Relaxed structures: Si8Ge3Sn5

In Si8Ge3Sn5, one Si atom in 16 (site 5 of 8) was replaced by B or Pb. All runs used one cell of 32 atoms, in which the atoms and the lattice relaxed.

Si8Ge3Sn5 (P1), relaxed in r2SCAN:
32
Lattice="0.0012 -8.2514 0.0024 8.9904 -2.0642 0.0105 0.4846 2.0597 10.6776" pbc="T T T"
Ge 2.75 -8.254 0.531
Ge 2.749 -4.128 0.53
Sn 4.222 -6.191 1.099
Sn 4.221 -2.065 1.098
Ge 8.437 -8.25 1.912
Ge 8.436 -4.125 1.911
Sn 0.926 -4.123 2.423
Sn 0.926 0.003 2.422
Si 4.971 -6.188 3.579
Si 4.971 -2.062 3.578
Sn 6.532 -8.251 3.734
Sn 6.532 -4.125 3.733
Si 1.903 -4.127 4.849
Si 1.903 -0.001 4.848
Si 3.173 -6.189 5.115
Si 3.173 -2.063 5.114
Si 7.806 -8.255 6.015
Si 7.806 -4.129 6.014
Si 9.064 -6.192 6.399
Si 9.063 -2.067 6.398
Si 4.144 -6.192 7.252
Si 4.143 -2.066 7.251
Sn 5.669 -4.129 7.517
Sn 5.669 -0.003 7.516
Si 1.031 -4.13 8.597
Si 1.03 -0.004 8.596
Ge 2.357 -6.192 8.889
Ge 2.357 -2.067 8.888
Sn 6.855 -4.133 10.022
Sn 6.855 -0.007 10.021
Si 8.341 -6.195 10.27
Si 8.341 -2.07 10.269

Si8Ge3Sn5 (P1), relaxed in PBEsol:
32
Lattice="0.0015 -8.2338 0.0028 8.957 -2.0601 0.0079 0.4796 2.0547 10.6457" pbc="T T T"
Ge 2.737 -8.238 0.531
Ge 2.736 -4.121 0.53
Sn 4.21 -6.179 1.102
Sn 4.209 -2.062 1.101
Ge 8.398 -8.231 1.903
Ge 8.397 -4.114 1.901
Sn 0.921 -4.112 2.425
Sn 0.92 0.005 2.423
Si 4.947 -6.174 3.579
Si 4.946 -2.057 3.577
Sn 6.502 -8.233 3.724
Sn 6.502 -4.116 3.722
Si 1.895 -4.118 4.839
Si 1.894 -0.001 4.838
Si 3.149 -6.176 5.104
Si 3.148 -2.059 5.102
Si 7.785 -8.238 5.991
Si 7.785 -4.121 5.99
Si 9.026 -6.18 6.377
Si 9.025 -2.063 6.376
Si 4.131 -6.18 7.228
Si 4.131 -2.063 7.227
Sn 5.651 -4.121 7.482
Sn 5.65 -0.004 7.481
Si 1.03 -4.122 8.565
Si 1.029 -0.005 8.563
Ge 2.347 -6.18 8.859
Ge 2.346 -2.063 8.857
Sn 6.828 -4.126 9.987
Sn 6.827 -0.01 9.986
Si 8.312 -6.184 10.229
Si 8.312 -2.067 10.228

B substituting for Si (site 5 of 8) in Si8Ge3Sn5 (P1), 1 in 16, relaxed in r2SCAN:
32
Lattice="0.0017 -8.1004 0.0034 8.9554 -2.0269 0.0283 0.5036 2.0206 10.6053" pbc="T T T"
Ge 2.705 -8.09 0.5
Ge 2.716 -4.065 0.528
Sn 4.199 -2.021 1.122
Sn 4.203 -6.084 1.204
Ge 8.361 -8.083 1.926
Ge 8.388 -4.066 1.946
Sn 0.983 -4.067 2.479
Sn 0.956 0.024 2.463
Si 4.961 -2.026 3.582
Sn 6.463 -8.04 3.748
Sn 6.466 -4.111 3.745
Si 4.745 -6.076 3.75
Si 2.055 -4.25 4.863
Si 2.05 0.197 4.85
B 3.175 -6.076 5.092
Si 3.157 -2.026 5.081
Si 7.792 -8.104 5.986
Si 7.844 -4.058 5.958
Si 9.099 -6.104 6.334
Si 9.096 -2.008 6.328
Si 4.038 -6.074 6.953
Si 4.165 -2.037 7.192
Sn 5.677 -4.11 7.439
Sn 5.642 0.05 7.446
Si 1.043 -4.061 8.522
Si 1.044 0 8.519
Ge 2.403 -6.077 8.763
Ge 2.382 -2.034 8.817
Sn 6.794 -4.066 9.979
Sn 6.817 -0.001 9.951
Si 8.341 -6.076 10.218
Si 8.34 -2.039 10.221

B substituting for Si (site 5 of 8) in Si8Ge3Sn5 (P1), 1 in 16, relaxed in PBEsol:
32
Lattice="0.002 -8.0727 0.0041 8.9265 -2.0204 0.027 0.5002 2.0128 10.5739" pbc="T T T"
Ge 2.688 -8.062 0.5
Ge 2.702 -4.053 0.527
Sn 4.187 -2.013 1.129
Sn 4.194 -6.065 1.213
Ge 8.326 -8.051 1.92
Ge 8.354 -4.053 1.94
Sn 0.983 -4.052 2.485
Sn 0.951 0.026 2.468
Si 4.94 -2.017 3.586
Sn 6.433 -8.006 3.739
Sn 6.434 -4.102 3.734
Si 4.715 -6.055 3.757
Si 2.05 0.204 4.842
Si 2.056 -4.243 4.857
B 3.15 -6.055 5.08
Si 3.13 -2.019 5.071
Si 7.828 -4.046 5.93
Si 7.773 -8.077 5.963
Si 9.069 -6.084 6.309
Si 9.067 -2.003 6.302
Si 4.026 -6.054 6.923
Si 4.162 -2.032 7.166
Sn 5.665 -4.103 7.406
Sn 5.626 0.053 7.415
Si 1.044 -4.049 8.488
Si 1.045 -0.002 8.484
Ge 2.4 -6.058 8.732
Ge 2.378 -2.029 8.784
Sn 6.769 -4.055 9.948
Sn 6.793 -0.003 9.92
Si 8.32 -6.058 10.179
Si 8.318 -2.036 10.182

Pb substituting for Si (site 5 of 8) in Si8Ge3Sn5 (P1), 1 in 16, relaxed in r2SCAN:
32
Lattice="0.0019 -8.3259 0.0027 9.059 -2.0836 0.0061 0.4828 2.0778 10.7599" pbc="T T T"
Ge 2.779 -4.164 0.537
Ge 2.797 -8.33 0.567
Sn 4.288 -6.241 1.034
Sn 4.266 -2.09 1.1
Ge 8.544 -8.349 1.914
Ge 8.508 -4.143 1.874
Sn 0.904 -4.134 2.407
Sn 0.945 -0.027 2.418
Si 5.185 -6.242 3.45
Si 4.999 -2.084 3.6
Sn 6.627 -8.362 3.733
Sn 6.628 -4.127 3.731
Si 1.786 -4.005 4.86
Si 1.788 -0.161 4.871
Pb 3.179 -6.245 5.146
Si 3.177 -2.083 5.154
Si 7.853 -8.332 6.059
Si 7.794 -4.165 6.083
Si 9.08 -6.219 6.464
Si 9.079 -2.114 6.468
Si 4.142 -2.078 7.312
Si 4.249 -6.257 7.521
Sn 5.688 -4.138 7.604
Sn 5.727 -0.034 7.606
Si 1.033 -4.168 8.668
Si 1.032 -0.003 8.666
Ge 2.363 -6.253 9.017
Ge 2.357 -2.081 8.966
Sn 6.943 -4.16 10.068
Sn 6.922 -0.019 10.108
Si 8.406 -6.257 10.347
Si 8.404 -2.084 10.332

Pb substituting for Si (site 5 of 8) in Si8Ge3Sn5 (P1), 1 in 16, relaxed in PBEsol:
32
Lattice="0.0022 -8.3033 0.0038 9.0327 -2.0782 0.0171 0.494 2.0708 10.738" pbc="T T T"
Ge 2.767 -4.154 0.536
Ge 2.787 -8.308 0.568
Sn 4.284 -6.224 1.047
Sn 4.259 -2.087 1.112
Ge 8.516 -8.328 1.918
Ge 8.476 -4.131 1.872
Sn 0.907 -4.12 2.412
Sn 0.95 -0.029 2.424
Si 5.169 -6.224 3.46
Si 4.983 -2.079 3.606
Sn 6.609 -8.341 3.739
Sn 6.614 -4.112 3.737
Si 1.778 -3.989 4.858
Si 1.783 -0.166 4.87
Pb 3.163 -6.227 5.149
Si 3.17 -2.078 5.154
Si 7.849 -8.31 6.05
Si 7.787 -4.153 6.077
Si 9.051 -6.202 6.467
Si 9.052 -2.109 6.469
Si 4.14 -2.071 7.303
Si 4.252 -6.245 7.511
Sn 5.683 -4.126 7.587
Sn 5.729 -0.039 7.587
Si 1.046 -4.158 8.64
Si 1.045 -0.003 8.636
Ge 2.357 -2.076 8.949
Ge 2.365 -6.237 8.999
Sn 6.936 -4.154 10.05
Sn 6.912 -0.02 10.091
Si 8.404 -6.243 10.33
Si 8.4 -2.08 10.31
